Magnetic moments of K2Na2V2O7 (P63/mmc)

The starting structure is that of K4P2O7 (P63/mmc), with P replaced by V, and the K on one of its sites replaced by Na.

VASP relaxed the atoms and the lattice in PBE+U, with PBE PAW potentials (O, Na_pv, K_sv, V_pv), a 520 eV cutoff, Gaussian smearing of 0.05 eV, U = 3.25 eV on V d and 4×4×2 k-points along the computed cell's own vectors. r2SCAN was run once at that geometry, with no U, from the same starting spins. The spins are collinear and spin–orbit coupling is left out, so no moment has an orbital part. An atom's moment is the part within a sphere round it, so the atoms' moments needn't add up to the cell's.

Computing times, on virtual CPUs of a shared Intel Xeon server
Method | k-points | Work | Runs | Total CPU time
PBE+U (VASP) | 4×4×2 | 1 cell of 26 atoms, relaxed | 8 | 3.4 h
r2SCAN (VASP) | 4×4×2 | 1 cell of 26 atoms, fixed geometry | 1 | 69 min
A total includes any relaxation, mostly from another method's geometry, and further runs for band edges, spin states, other properties or references, whose cells and meshes can differ.

A machine-learned potential finds that the relaxed structure, once disturbed, distorts and gains about 132 meV per atom or more. The PBE+U formation energy is against the pure elements, each relaxed by the same method but with no U on V. It includes the fitted corrections of Wang et al. (2021) that the Materials Project uses: −0.687 eV for each O and −1.700 eV for each V. In a test on known compounds, such values lay typically 0.05 eV per atom from measured enthalpies, and over 0.18 in one case of ten. It doesn't show whether the crystal is stable against other compounds.

The crystal is hexagonal, P63/mmc (No. 194), with a = 6.199 Å, c = 16.162 Å. These and the sites are of the conventional cell, and the computed one has 26 atoms.

Element | Site | Position | Spin moment in PBE+U (μB) | Spin moment in r2SCAN (μB)
O | 12k | 0.1841, 0.3681, 0.1001 | 0.00 | 0.00
O | 2c | 1/3, 2/3, 1/4 | 0.00 | 0.00
Na | 4f | 2/3, 1/3, 0.0529 | 0.00 | 0.00
K | 2b | 0, 0, 1/4 | 0.00 | 0.00
K | 2a | 0, 0, 0 | 0.00 | 0.00
V | 4f | 1/3, 2/3, 0.1375 | 0.00 | 0.00

Net spin moment of the 26-atom cell: PBE+U gives 0.00 μB, r2SCAN gives 0.00 μB
Formation energy: PBE+U gives −2.227 eV/atom
Volume: PBE+U gives 20.68 Å³ per atom

In PBE+U the state given has no atom with a moment of 0.1 μB or more, and a gap at the computed k-points. Its spins started with sizes of 3 μB on V. The crystal was first relaxed from a start with parallel spins, and two other patterns of signs were then tried at that geometry. Both ended with much the same moments as the first. An order that wasn't tried may lie lower. The relaxation kept the symmetry of the atoms and their starting spins. Any distortions of under 0.02 Å were then averaged out.